Relaxed structures: VW2MoSi8

In VW2MoSi8, every Mo atom was replaced by Ti or Nb. Each began in the structure of VW2MoSi8, and the atoms and the lattice relaxed within its symmetry.

VW2MoSi8 (P4/mmm), relaxed in BEEF-vdW (VASP):
{"group": "P4/mmm", "cell": {"a": 3.197, "c": 15.7}, "sites": [["Mo", "1a", 0, 0, 0], ["Si", "2g", 0, 0, 0.1682], ["Si", "2g", 0, 0, 0.3375], ["Si", "2h", 0.5, 0.5, 0.0833], ["Si", "2h", 0.5, 0.5, 0.4207], ["V", "1b", 0, 0, 0.5], ["W", "2h", 0.5, 0.5, 0.251]]}

VW2MoSi8 (P4/mmm), relaxed in LAK (VASP):
{"group": "P4/mmm", "cell": {"a": 3.201, "c": 15.647}, "sites": [["Mo", "1a", 0, 0, 0], ["Si", "2g", 0, 0, 0.1684], ["Si", "2g", 0, 0, 0.3371], ["Si", "2h", 0.5, 0.5, 0.0832], ["Si", "2h", 0.5, 0.5, 0.4204], ["V", "1b", 0, 0, 0.5], ["W", "2h", 0.5, 0.5, 0.2511]]}

VW2MoSi8 (P4/mmm), relaxed in vdW-DF (SIESTA):
{"group": "P4/mmm", "cell": {"a": 3.251, "c": 15.9}, "sites": [["Mo", "1a", 0, 0, 0], ["Si", "2g", 0, 0, 0.1685], ["Si", "2g", 0, 0, 0.3366], ["Si", "2h", 0.5, 0.5, 0.0827], ["Si", "2h", 0.5, 0.5, 0.4207], ["V", "1b", 0, 0, 0.5], ["W", "2h", 0.5, 0.5, 0.2506]]}

VW2TiSi8 (P4/mmm), relaxed in PBEsol (our DFT code):
{"group": "P4/mmm", "cell": {"a": 3.171, "c": 15.818}, "sites": [["Si", "2g", 0, 0, 0.1695], ["Si", "2g", 0, 0, 0.3383], ["Si", "2h", 0.5, 0.5, 0.0872], ["Si", "2h", 0.5, 0.5, 0.4216], ["Ti", "1a", 0, 0, 0], ["V", "1b", 0, 0, 0.5], ["W", "2h", 0.5, 0.5, 0.254]]}

VW2TiSi8 (P4/mmm), relaxed in LDA (VASP):
{"group": "P4/mmm", "cell": {"a": 3.159, "c": 15.747}, "sites": [["Si", "2g", 0, 0, 0.1692], ["Si", "2g", 0, 0, 0.3383], ["Si", "2h", 0.5, 0.5, 0.0864], ["Si", "2h", 0.5, 0.5, 0.4218], ["Ti", "1a", 0, 0, 0], ["V", "1b", 0, 0, 0.5], ["W", "2h", 0.5, 0.5, 0.2539]]}

VW2NbSi8 (P4/mmm), relaxed in PBEsol (our DFT code):
{"group": "P4/mmm", "cell": {"a": 3.193, "c": 15.794}, "sites": [["Nb", "1a", 0, 0, 0], ["Si", "2g", 0, 0, 0.1716], ["Si", "2g", 0, 0, 0.3388], ["Si", "2h", 0.5, 0.5, 0.0875], ["Si", "2h", 0.5, 0.5, 0.4217], ["V", "1b", 0, 0, 0.5], ["W", "2h", 0.5, 0.5, 0.2546]]}

VW2NbSi8 (P4/mmm), relaxed in BEEF-vdW (VASP):
{"group": "P4/mmm", "cell": {"a": 3.213, "c": 15.882}, "sites": [["Nb", "1a", 0, 0, 0], ["Si", "2g", 0, 0, 0.1714], ["Si", "2g", 0, 0, 0.3391], ["Si", "2h", 0.5, 0.5, 0.0878], ["Si", "2h", 0.5, 0.5, 0.4217], ["V", "1b", 0, 0, 0.5], ["W", "2h", 0.5, 0.5, 0.2546]]}

VW2NbSi8 (P4/mmm), relaxed in LDA (VASP):
{"group": "P4/mmm", "cell": {"a": 3.182, "c": 15.733}, "sites": [["Nb", "1a", 0, 0, 0], ["Si", "2g", 0, 0, 0.1718], ["Si", "2g", 0, 0, 0.3389], ["Si", "2h", 0.5, 0.5, 0.0873], ["Si", "2h", 0.5, 0.5, 0.422], ["V", "1b", 0, 0, 0.5], ["W", "2h", 0.5, 0.5, 0.2546]]}

VW2NbSi8 (P4/mmm), relaxed in LAK (VASP):
{"group": "P4/mmm", "cell": {"a": 3.217, "c": 15.839}, "sites": [["Nb", "1a", 0, 0, 0], ["Si", "2g", 0, 0, 0.1719], ["Si", "2g", 0, 0, 0.3389], ["Si", "2h", 0.5, 0.5, 0.0882], ["Si", "2h", 0.5, 0.5, 0.4215], ["V", "1b", 0, 0, 0.5], ["W", "2h", 0.5, 0.5, 0.2547]]}

VW2NbSi8 (P4/mmm), relaxed in HSE06 (our DFT code):
{"group": "P4/mmm", "cell": {"a": 3.195, "c": 15.765}, "sites": [["Nb", "1a", 0, 0, 0], ["Si", "2g", 0, 0, 0.1725], ["Si", "2g", 0, 0, 0.339], ["Si", "2h", 0.5, 0.5, 0.0876], ["Si", "2h", 0.5, 0.5, 0.4222], ["V", "1b", 0, 0, 0.5], ["W", "2h", 0.5, 0.5, 0.2547]]}

VW2NbSi8 (P4/mmm), relaxed in vdW-DF (SIESTA):
{"group": "P4/mmm", "cell": {"a": 3.268, "c": 16.078}, "sites": [["Nb", "1a", 0, 0, 0], ["Si", "2g", 0, 0, 0.1714], ["Si", "2g", 0, 0, 0.3381], ["Si", "2h", 0.5, 0.5, 0.0867], ["Si", "2h", 0.5, 0.5, 0.4216], ["V", "1b", 0, 0, 0.5], ["W", "2h", 0.5, 0.5, 0.2541]]}
